Relaxed structures: Hg4Te3Se

In Hg4Te3Se, every Hg atom was replaced by Mg, Zn or Cd. Each began in the structure of Hg4Te3Se, and the atoms and the lattice relaxed within its symmetry.

Mg4Te3Se (P-43m), relaxed in PBEsol (VASP):
{"group": "P-43m", "cell": {"a": 6.313}, "sites": [["Mg", "4e", 0.2388, 0.2388, 0.7612], ["Se", "1a", 0, 0, 0], ["Te", "3c", 0, 0.5, 0.5]]}

Cd4Te3Se (P-43m), held on the lattice of Hg4Te3Se, relaxed in PBEsol (VASP):
{"group": "P-43m", "cell": {"a": 6.426}, "sites": [["Cd", "4e", 0.2414, 0.2414, 0.7586], ["Se", "1a", 0, 0, 0], ["Te", "3c", 0, 0.5, 0.5]]}
